CuGaS2 (P63/mmc)

This crystal was derived from CuAlO2 (P63/mmc) by replacing Al by Ga, then replacing O by S.

How was it computed?
The geometry is from PBEsol (VASP, 520 eV cutoff) under symmetry constraints. Values from PBE+U (GPAW; U = 5.0 eV on Cu 3d), the machine-learned potential MACE-MPA-0 and MS2 (GPAW) follow a separate relaxation.

Computing times, on virtual CPUs of a shared server
Method | k-points | One run
PBEsol (VASP) | 11×11×3 | not given
PBE+U (GPAW) | 11×11×3 | 4.4 min on 2 CPUs
MS2 (GPAW) | 11×11×3 | 2.9 min on 6 CPUs
MACE-MPA-0 | n/a | under 1 s on 1 CPU
One run is the wall time to compute the 8-atom cell from scratch, at fixed geometry with those k-points, plus any analysis of its bands, orbitals and charges, which differs between methods.

The formation energy's elemental references include the S8 molecule. In PBEsol, the valence edge lies off the points of symmetry and was only roughly located, which at times puts the hole mass 10% or more off.

What does the calculation predict?
Band gap (eV): PBEsol gives 0.41, PBE+U gives 0.87, MS2 gives 0.81
Formation energy (eV/atom): PBEsol gives −0.387, MACE-MPA-0 gives −0.387, MS2 gives −0.374
Volume per atom (Å³): PBEsol gives 18.96, PBE+U gives 20.10, MACE-MPA-0 gives 19.62, MS2 gives 19.31
Bulk modulus (GPa): PBEsol gives 77, MACE-MPA-0 gives 71
Harmonic-mean electron mass (m_e): PBEsol gives 0.287, PBE+U gives 0.329, MS2 gives 0.298
Harmonic-mean hole mass (m_e): PBEsol gives 0.60, PBE+U gives 0.62, MS2 gives 0.65
Shear modulus (GPa): PBEsol gives 20, MACE-MPA-0 gives 21

In PBEsol the gap is indirect; the valence edge is mainly S p and Cu d.

What has been measured?
A sample of this composition has been made, with a cell that fits I-42d (Romero et al., 2011).

What is known of its stability?
At 0 K, PBEsol finds no imaginary vibration at the zone centre.

Where are the atoms?
The crystal is hexagonal, P63/mmc (No. 194), with a = 3.580 Å, c = 13.666 Å. Its sites are S 4f (1/3, 2/3, 0.0952); Ga 2a (0, 0, 0); Cu 2c (1/3, 2/3, 1/4). Ga has 6 S at 2.44 Å.